Relaxed structures: SrCaSn2O6

Hydrostatic pressure was applied to SrCaSn2O6. The atoms and the lattice relaxed at each pressure.

SrCaSn2O6 (Fm-3m), at 2.5 GPa, relaxed in PBEsol (GPAW):
{"group": "Fm-3m", "cell": {"a": 8.03}, "sites": [["Ca", "4a", 0, 0, 0], ["O", "24d", 0, 0.25, 0.25], ["Sn", "8c", 0.25, 0.25, 0.25], ["Sr", "4b", 0, 0, 0.5]]}

SrCaSn2O6 (Fm-3m), at 5 GPa, relaxed in PBEsol (GPAW):
{"group": "Fm-3m", "cell": {"a": 7.993}, "sites": [["Ca", "4a", 0, 0, 0], ["O", "24d", 0, 0.25, 0.25], ["Sn", "8c", 0.25, 0.25, 0.25], ["Sr", "4b", 0, 0, 0.5]]}

SrCaSn2O6 (Fm-3m), at 7.5 GPa, relaxed in PBEsol (GPAW):
{"group": "Fm-3m", "cell": {"a": 7.958}, "sites": [["Ca", "4a", 0, 0, 0], ["O", "24d", 0, 0.25, 0.25], ["Sn", "8c", 0.25, 0.25, 0.25], ["Sr", "4b", 0, 0, 0.5]]}
